Relaxed structures: Sr3Pt4Ge2

Films of Sr3Pt4Ge2 were cut with (001) or (110) faces. Each has the bulk's composition, and bare surfaces. Indices refer to the conventional cell of the ordered crystal (C2/m). The in-plane lattice was held at the bulk's, and all atoms relaxed.

Sr3Pt4Ge2 (C2/m), relaxed in r2SCAN+D3(BJ):
{"group": "C2/m", "cell": {"a": 11.415, "b": 4.287, "c": 9.086, "beta": 112.29}, "sites": [["Ge", "4i", 0.1593, 0.5, 0.2987], ["Pt", "4i", 0.1612, 0, 0.428], ["Pt", "4i", 0.2221, 0.5, 0.0692], ["Sr", "2a", 0, 0, 0], ["Sr", "4i", 0.1158, 0.5, 0.6917]]}

The (001) surface of Sr3Pt4Ge2 (C2/m), 8.5 Å film, relaxed in r2SCAN:
9
Lattice="4.3073 0 0 -2.1536 5.7591 0 0 0 20.2639" pbc="T T F"
Pt 0 3.637 7.09
Sr 2.154 1.248 7.414
Ge 2.154 4.589 7.483
Pt 0 0.18 9.499
Sr 0 3.536 10.132
Pt 2.154 1.133 10.764
Sr 0 0.065 12.85
Ge 2.154 2.483 12.781
Pt 0 3.435 13.174

The (001) surface of Sr3Pt4Ge2 (C2/m), 8.5 Å film, relaxed in PBEsol:
9
Lattice="4.2764 0 0 -2.1382 5.6863 0 0 0 20.2639" pbc="T T F"
Pt 0 3.537 7.112
Sr 2.138 1.204 7.438
Ge 2.138 4.504 7.509
Pt 0 0.182 9.506
Sr 0 3.491 10.132
Pt 2.138 1.114 10.758
Sr 0 0.092 12.826
Ge 2.138 2.479 12.755
Pt 0 3.446 13.152

The (001) surface of Sr3Pt4Ge2 (C2/m), 8.5 Å film, relaxed in r2SCAN+D3(BJ):
9
Lattice="4.2889 0 0 -2.1445 5.7075 0 0 0 20.2639" pbc="T T F"
Pt 0 3.582 7.089
Sr 2.144 1.222 7.407
Ge 2.144 4.537 7.487
Pt 0 0.176 9.5
Sr 0 3.504 10.132
Pt 2.144 1.126 10.763
Ge 2.144 2.472 12.776
Sr 0 0.079 12.857
Pt 0 3.427 13.175

The (110) surface of Sr3Pt4Ge2 (C2/m), 7.9 Å film, relaxed in r2SCAN:
18
Lattice="6.1486 -0.0342 0 -2.8797 8.5669 0 0 0 19.9634" pbc="T T F"
Ge 3.494 6.085 6.624
Sr 1.193 3.406 6.666
Pt -1.685 8.282 6.941
Pt 4.406 4.028 7.591
Sr 4.566 0.435 7.866
Pt 2.198 5.568 8.676
Pt 1.6 1.311 8.936
Ge 3.074 3.143 9.382
Sr -1.134 6.744 9.455
Sr -0.084 3.511 10.508
Ge 1.858 7.077 10.581
Pt 0.063 0.377 11.027
Pt 2.733 4.653 11.287
Sr 3.245 1.218 12.097
Pt 0.525 6.192 12.372
Pt 0.468 1.973 13.022
Ge 1.437 4.136 13.339
Sr 3.739 6.815 13.297

The (110) surface of Sr3Pt4Ge2 (C2/m), 7.9 Å film, relaxed in PBEsol:
18
Lattice="6.075 -0.0207 0 -2.8267 8.5205 0 0 0 19.9634" pbc="T T F"
Ge 3.473 6.061 6.646
Sr 1.21 3.335 6.697
Pt -1.648 8.245 6.968
Pt 4.389 4.011 7.612
Sr 4.514 0.451 7.901
Pt 2.163 5.518 8.676
Pt 1.586 1.294 8.964
Ge 3.048 3.134 9.401
Sr -1.109 6.698 9.453
Sr -0.071 3.506 10.51
Ge 1.846 7.049 10.562
Pt 0.06 0.389 11
Pt 2.732 4.665 11.287
Sr 3.208 1.212 12.063
Pt 0.506 6.172 12.352
Pt 0.468 1.959 12.995
Ge 1.422 4.122 13.317
Sr 3.684 6.848 13.266

The (110) surface of Sr3Pt4Ge2 (C2/m), 7.9 Å film, relaxed in r2SCAN+D3(BJ):
18
Lattice="6.0971 -0.0211 0 -2.8376 8.5047 0 0 0 19.9634" pbc="T T F"
Sr 1.204 3.367 6.65
Ge 3.477 6.043 6.613
Pt -1.638 8.22 6.935
Pt 4.391 3.994 7.587
Sr 4.524 0.437 7.86
Pt 2.181 5.533 8.671
Pt 1.589 1.3 8.938
Ge 3.059 3.129 9.385
Sr -1.111 6.689 9.452
Sr -0.074 3.496 10.512
Ge 1.852 7.035 10.578
Pt 0.063 0.381 11.025
Pt 2.73 4.631 11.293
Sr 3.225 1.222 12.104
Pt 0.521 6.17 12.376
Pt 0.452 1.965 13.028
Sr 3.707 6.797 13.313
Ge 1.434 4.121 13.351
